Tetragonal Nb5Au2 from first principles

The starting structure is a calculated one from the Alexandria database (agm005531801).

How was it computed?
VASP relaxed the cell in r2SCAN, with PBE PAW potentials (Nb_sv, Au), a 500 eV cutoff, Gaussian smearing of 0.1 eV. A copy was also relaxed with PBEsol (Quantum ESPRESSO) and the machine-learned potential PET-OMat-S.

Computing times, on virtual CPUs of a shared Intel Xeon server
Method | k-points | One run
r2SCAN (VASP) | 12×12×12 | not given
PBEsol (Quantum ESPRESSO) | 12×12×12 | 2.8 min on 16 CPUs
r2SCAN-L (VASP) | 12×12×12 | not given
PET-OMat-S | n/a | under 1 s on 1 CPU
One run is the wall time to compute the 7-atom cell from scratch, at fixed geometry with those k-points, plus any analysis of its bands, orbitals and charges, which differs between methods.

The density of states is a broadened average over interpolated bands, and can be 20% or more from the value at the Fermi level itself.

Where are the atoms?
The crystal is tetragonal, I4/mmm (No. 139), with a = 3.373 Å, c = 21.959 Å. Its sites are Nb 2a (0, 0, 0), 4e (0, 0, 0.1443), 4e (0, 0, 0.4255); Au 4e (0, 0, 0.2860).

What is known of its stability?
At 0 K, PET-OMat-S finds no imaginary vibration in a supercell of 28 atoms.

What does the calculation predict?
Property | r2SCAN | PBEsol | PET-OMat-S
Formation energy (eV/atom) | −0.122 | −0.112 | −0.099
Volume per atom (Å³) | 17.85 | 17.35 | 18.15
Bulk modulus (GPa) | n/a | n/a | 166
Density of states at E_F (states/eV per atom) | 0.91 | 0.96 | n/a

It has no band gap in r2SCAN, and the states at the Fermi level are mainly Nb d.